Relaxed structures: SnSc2Se2Te2

The Sn and Sc atoms of SnSc2Se2Te2 were arranged in different patterns on the sites that they share. All patterns used one cell of 14 atoms with 6 of these sites, and the atoms and the lattice relaxed.

SnSc2Se2Te2 (C2), Imm2 order, relaxed in r2SCAN (VASP):
{"group": "C2", "cell": {"a": 8.283, "b": 11.582, "c": 5.788, "beta": 134.32}, "sites": [["Sc", "2a", 0, 0.4886, 0], ["Sc", "2b", 0, 0.2427, 0.5], ["Se", "2a", 0, 0.2628, 0], ["Se", "2b", 0, 0.0117, 0.5], ["Sn", "2a", 0, 0.0105, 0], ["Te", "2a", 0, 0.7389, 0], ["Te", "2b", 0, 0.4948, 0.5]]}

SnSc2Se2Te2 (C2), Imm2 order, relaxed in PBEsol (VASP):
{"group": "C2", "cell": {"a": 8.181, "b": 11.434, "c": 5.715, "beta": 134.3}, "sites": [["Sc", "2a", 0, 0.4888, 0], ["Sc", "2b", 0, 0.2427, 0.5], ["Se", "2a", 0, 0.262, 0], ["Se", "2b", 0, 0.0095, 0.5], ["Sn", "2a", 0, 0.0103, 0], ["Te", "2a", 0, 0.7397, 0], ["Te", "2b", 0, 0.497, 0.5]]}

SnSc2Se2Te2 (C2), C2 order, unstable to distortion according to a learned potential, relaxed in PBEsol (VASP):
{"group": "C2", "cell": {"a": 8.285, "b": 11.476, "c": 8.066, "beta": 90.81}, "sites": [["Sc", "2a", 0, 0.4906, 0], ["Sc", "2b", 0, 0.5099, 0.5], ["Sc", "4c", 0.2494, 0.2428, 0.2496], ["Se", "2a", 0, 0.2616, 0], ["Se", "2b", 0, 0.7374, 0.5], ["Se", "4c", 0.2314, 0.5116, 0.7503], ["Sn", "2a", 0, 0.0134, 0], ["Sn", "2b", 0, 0.9841, 0.5], ["Te", "2a", 0, 0.7439, 0], ["Te", "2b", 0, 0.2568, 0.5], ["Te", "4c", 0.2373, 0.4968, 0.25]]}

SnSc2Se2Te2 (C2), C2 order, unstable to distortion according to a learned potential, relaxed in HSE06 (VASP):
{"group": "C2", "cell": {"a": 8.354, "b": 11.597, "c": 8.185, "beta": 90.72}, "sites": [["Sc", "2a", 0, 0.4907, 0], ["Sc", "2b", 0, 0.5113, 0.5], ["Sc", "4c", 0.2479, 0.7418, 0.7492], ["Se", "2a", 0, 0.2617, 0], ["Se", "2b", 0, 0.7373, 0.5], ["Se", "4c", 0.2302, 0.5132, 0.7501], ["Sn", "2a", 0, 0.0167, 0], ["Sn", "2b", 0, 0.9867, 0.5], ["Te", "2a", 0, 0.7424, 0], ["Te", "2b", 0, 0.258, 0.5], ["Te", "4c", 0.2371, 0.4927, 0.2501]]}

SnSc2Se2Te2 (P1), relaxed in PBEsol (VASP):
14
Lattice="-2.8792 2.9604 -5.6351 2.729 -2.9177 -5.5371 -5.8068 -6.0697 -0.0517" pbc="T T T"
Sc -3.021 -2.975 -11.074
Sn -5.909 -3.101 -8.419
Se -2.903 -2.98 -8.403
Te -0.097 -0.144 -8.193
Te -3.05 -5.905 -5.849
Se -0.245 -3.24 -5.654
Sc -2.929 -3.01 -5.713
Te -2.898 -0.107 -5.698
Sn 2.572 -2.884 -5.566
Sc -5.885 -5.51 -5.454
Se -5.665 -2.887 -5.491
Se -0.19 -0.175 -2.969
Te -2.835 -3.035 -2.832
Sc -2.913 -0.144 -2.787

SnSc2Se2Te2 (P1), relaxed in HSE06 (VASP):
14
Lattice="-2.9282 2.9738 -5.6843 2.762 -3.0088 -5.6194 -5.8727 -6.1605 -0.102" pbc="T T T"
Sc -3.056 -3.136 -11.218
Se -2.909 -3.101 -8.534
Te -0.057 -0.225 -8.291
Te -3.088 -6.035 -5.921
Se -0.264 -3.414 -5.788
Sc -2.969 -3.095 -5.831
Te -2.931 -0.144 -5.759
Sc -5.96 -5.574 -5.583
Se -5.684 -2.949 -5.595
Sn 2.513 -2.964 -5.513
Se -0.199 -0.174 -3.073
Sn -3.159 -6.102 -2.868
Te -2.844 -3.111 -2.889
Sc -2.948 -0.176 -2.843
